Cs2CaMgSb2 (P-4m2)

Cs2CaMgSb2 was derived from Cs2CaMgBi2 (P-4m2) by replacing Bi by Sb.

How was it computed?
Our DFT code relaxed the cell in r2SCAN, with our DFT code's soft PAW datasets, plane waves to 500 eV, Gaussian smearing of 0.02 eV. That geometry also served for the hybrid HSE06 (our DFT code).

Computing times, on virtual CPUs of a shared AMD EPYC server
Method | k-points | One run
r2SCAN (our DFT code) | 5×5×3 | 30 s on 1 CPU
r2SCAN+D3(BJ) (VASP) | 5×5×3 | not given
mTASK (VASP) | 5×5×3 | not given
r2SCAN0 (VASP) | 3×3×2 | not given
HSE06 (our DFT code) | 3×3×2 | 46 s on 1 CPU
One run is the wall time to compute the 6-atom cell from scratch, at fixed geometry with those k-points, plus any analysis of its bands, orbitals and charges, which differs between methods.

Spin-orbit coupling is left out of the properties listed below, though the crystal holds Sb. For the thermal conductivity, force constants were fitted to randomly displaced supercells, with k-meshes of their own, for the phonons' Boltzmann equation with three-phonon, four-phonon and isotope scattering. The crystal is perfect, ordered and at its 0 K volume, and conduction and scattering by electrons are left out. With r2SCAN or PBEsol, half of about 90 measured crystals came within a fifth and nine in ten within a factor of 2, not counting the softest and most anharmonic, for which no value is given. Heat that tunnels between modes is added, by Wigner's formula. A random alloy can conduct several times less than an ordered one, and tens of times less if its masses differ widely. A learned potential lacks long-range dipole forces, and is typically 10 to 25% from DFT.

Where are the atoms?
The crystal is tetragonal, P-4m2 (No. 115), with a = 5.183 Å, c = 8.942 Å. Its sites are Mg 1b (1/2, 1/2, 0); Ca 1a (0, 0, 0); Cs 2g (0, 1/2, 0.360); Sb 2g (1/2, 0, 0.184).

What is known of its stability?
At 0 K, r2SCAN finds no imaginary vibration at the zone centre.

What does the calculation predict?
Band gap (eV): r2SCAN gives 1.60, HSE06 gives 1.76
Formation energy (eV/atom): r2SCAN gives −0.883
Volume per atom (Å³): r2SCAN gives 40.04
Mean lattice thermal conductivity at 300 K (W/(m K)): r2SCAN gives 1.26

In r2SCAN the gap is indirect; the valence edge is mainly Sb p. mTASK in the program VASP disagrees on the band gap, giving 3.11 eV. r2SCAN0 typically makes a semiconductor's gap 0.7 eV too wide. The hybrid r2SCAN0 in the program VASP disagrees on the band gap, giving 2.62 eV.